Relaxed structures: Ga3AlP2Sb2

One point defect at a time was put into Ga3AlP2Sb2: P vacancy (next to 2 Al and 2 Ga); P vacancy (next to 4 Ga); Li interstitial. The perfect cell has 32 atoms. Its lattice was held, and the atoms relaxed.

A neutral P vacancy (next to 2 Al and 2 Ga) in Ga3AlP2Sb2 (Amm2), 32-atom cell, relaxed in r2SCAN:
31
Lattice="-8.1974 0 0 4.0987 -8.1885 0 0 0 11.631" pbc="T T T"
Sb -0.062 -6.312 1.268
Sb 0.063 -1.88 1.268
Sb -4.094 -6.176 1.479
Sb -4.103 -2.015 1.479
Ga -2.001 -6.164 3.043
Ga 1.977 -6.22 2.993
Ga -6.196 -2.027 3.043
Ga -1.976 -1.972 2.993
P -1.979 -4.054 4.315
P 1.98 -4.137 4.315
P -6.148 -0.002 4.387
P -2.049 -0.002 4.401
Al -4.098 -4.096 5.53
Ga -0.014 -8.168 5.727
Ga -8.182 -0.024 5.727
Al 0 -4.096 5.761
Sb -4.197 -6.096 7.243
Sb -4 -2.096 7.243
Sb -0.321 -6.173 7.438
Sb 0.321 -2.018 7.438
Ga 1.907 -6.115 8.806
Ga -1.906 -2.077 8.806
Ga -2.44 -6.288 9.257
Ga -5.756 -1.904 9.257
P -2.049 -0.002 10.072
P -6.12 -4.127 10.219
P -2.077 -4.065 10.219
Al -3.985 -7.937 11.13
Al -4.211 -0.255 11.13
Ga 0 -4.096 11.498
Ga -4.098 -4.096 11.555

A neutral P vacancy (next to 2 Al and 2 Ga) in Ga3AlP2Sb2 (Amm2), 32-atom cell, relaxed in PBEsol:
31
Lattice="-8.1765 0 0 4.0882 -8.1607 0 0 0 11.5905" pbc="T T T"
Sb -0.065 -6.304 1.254
Sb 0.066 -1.859 1.254
Sb -4.079 -6.179 1.463
Sb -4.097 -1.985 1.463
Ga 1.973 -6.208 2.978
Ga -1.994 -6.143 3.036
Ga -6.182 -2.02 3.036
Ga -1.972 -1.956 2.978
P 1.971 -4.13 4.291
P -1.971 -4.034 4.291
P -6.132 -0.002 4.377
P -2.044 -0.002 4.395
Al -4.088 -4.082 5.501
Ga -0.016 -8.142 5.712
Al 0 -4.082 5.744
Ga -8.16 -0.022 5.712
Sb -4.156 -6.069 7.231
Sb -4.019 -2.095 7.231
Sb -0.328 -6.154 7.425
Sb 0.328 -2.01 7.425
Ga 1.912 -6.094 8.775
Ga -1.912 -2.07 8.775
Ga -2.41 -6.294 9.262
Ga -5.766 -1.87 9.262
P -2.044 -0.002 10.044
P -6.107 -4.109 10.184
P -2.069 -4.055 10.184
Al -3.929 -7.925 11.044
Al -4.247 -0.239 11.044
Ga -4.088 -4.082 11.517
Ga 0 -4.082 11.462

A neutral P vacancy (next to 4 Ga) in Ga3AlP2Sb2 (Amm2), 32-atom cell, relaxed in r2SCAN:
31
Lattice="-8.1974 0 0 4.0987 -8.1885 0 0 0 11.631" pbc="T T T"
Sb 0.06 -6.12 1.466
Sb -0.081 -2.058 1.469
Sb -3.895 -6.176 1.6
Sb -4.329 -2.003 1.6
Ga 2.138 -6.139 3.03
Ga -2.162 -2.038 3.028
Ga -1.813 -6.189 3.323
Ga -6.407 -1.979 3.332
P 2.034 -8.184 4.315
P 2.021 -4.132 4.421
P -2.046 -4.044 4.422
Ga -0.143 -7.991 5.394
Ga -8.095 -0.189 5.406
Al -4.111 -4.089 5.677
Al -0.012 -4.09 5.706
Sb -4.066 -6.27 7.148
Sb -4.157 -1.906 7.146
Sb -0.024 -6.148 7.306
Sb -0.003 -2.035 7.309
Ga 2.09 -6.198 8.835
Ga -2.118 -1.981 8.836
Ga -2.1 -6.138 8.878
Ga -6.121 -2.041 8.877
P -2.062 -8.183 10.203
P 2.037 -8.184 10.22
P -6.114 -4.126 10.174
P -2.109 -4.052 10.175
Ga -0.012 -4.088 11.431
Al -4.096 -8.171 11.505
Al -4.126 -0.008 11.505
Ga -4.112 -4.089 11.595

A neutral P vacancy (next to 4 Ga) in Ga3AlP2Sb2 (Amm2), 32-atom cell, relaxed in PBEsol:
31
Lattice="-8.1765 0 0 4.0882 -8.1607 0 0 0 11.5905" pbc="T T T"
Sb 0.044 -6.093 1.467
Sb -0.074 -2.057 1.465
Sb -3.826 -6.156 1.626
Sb -4.375 -1.993 1.625
Ga 2.144 -6.117 3.014
Ga -2.171 -2.034 3.015
Ga -1.759 -6.254 3.428
Ga -6.445 -1.902 3.42
P 2.033 -8.155 4.307
P 2.01 -4.11 4.406
P -2.037 -4.042 4.406
Ga -0.209 -7.925 5.269
Ga -7.985 -0.223 5.262
Al -4.102 -4.075 5.661
Al -0.014 -4.074 5.709
Sb -4.043 -6.293 7.085
Sb -4.16 -1.857 7.085
Sb -0.023 -6.162 7.278
Sb -0.003 -1.983 7.275
Ga 2.098 -6.187 8.796
Ga -2.103 -6.117 8.849
Ga -6.101 -2.032 8.849
Ga -2.122 -1.963 8.796
P -6.087 -4.12 10.129
P -2.116 -4.03 10.128
P -2.057 -8.155 10.17
P 2.031 -8.155 10.192
Ga -0.013 -4.076 11.379
Al -4.085 -8.135 11.476
Al -4.118 -0.014 11.476
Ga -4.101 -4.075 11.573

A neutral Li interstitial in Ga3AlP2Sb2 (Amm2), 32-atom cell, relaxed in r2SCAN:
{"group": "Cmm2", "cell": {"a": 8.197, "b": 16.377, "c": 11.631}, "sites": [["Al", "4c", 0.25, 0.25, 0.4865], ["Al", "4d", 0.242, 0, 0.9811], ["Ga", "4c", 0.25, 0.25, 0.9838], ["Ga", "4d", 0.2491, 0.5, 0.4857], ["Ga", "4e", 0, 0.1225, 0.2647], ["Ga", "4e", 0, 0.1266, 0.7598], ["Ga", "4e", 0, 0.3686, 0.2686], ["Ga", "4e", 0, 0.3751, 0.765], ["Li", "2b", 0, 0.5, 0.1354], ["P", "2a", 0, 0, 0.3764], ["P", "2a", 0, 0, 0.8691], ["P", "2b", 0, 0.5, 0.3721], ["P", "2b", 0, 0.5, 0.8789], ["P", "4e", 0, 0.2461, 0.3775], ["P", "4e", 0, 0.2499, 0.874], ["Sb", "8f", 0.2476, 0.3752, 0.6248], ["Sb", "8f", 0.2491, 0.1255, 0.1247]]}

A neutral Li interstitial in Ga3AlP2Sb2 (Amm2), 32-atom cell, relaxed in PBEsol:
{"group": "Cmm2", "cell": {"a": 8.176, "b": 16.321, "c": 11.591}, "sites": [["Al", "4c", 0.25, 0.25, 0.4863], ["Al", "4d", 0.2412, 0, 0.9808], ["Ga", "4c", 0.25, 0.25, 0.9836], ["Ga", "4d", 0.2488, 0.5, 0.4854], ["Ga", "4e", 0, 0.1224, 0.2648], ["Ga", "4e", 0, 0.1269, 0.7596], ["Ga", "4e", 0, 0.3688, 0.2688], ["Ga", "4e", 0, 0.3753, 0.766], ["Li", "2b", 0, 0.5, 0.1335], ["P", "2a", 0, 0, 0.3768], ["P", "2a", 0, 0, 0.8677], ["P", "2b", 0, 0.5, 0.372], ["P", "2b", 0, 0.5, 0.8797], ["P", "4e", 0, 0.2459, 0.3775], ["P", "4e", 0, 0.2498, 0.8742], ["Sb", "8f", 0.247, 0.3753, 0.625], ["Sb", "8f", 0.2493, 0.1255, 0.1248]]}
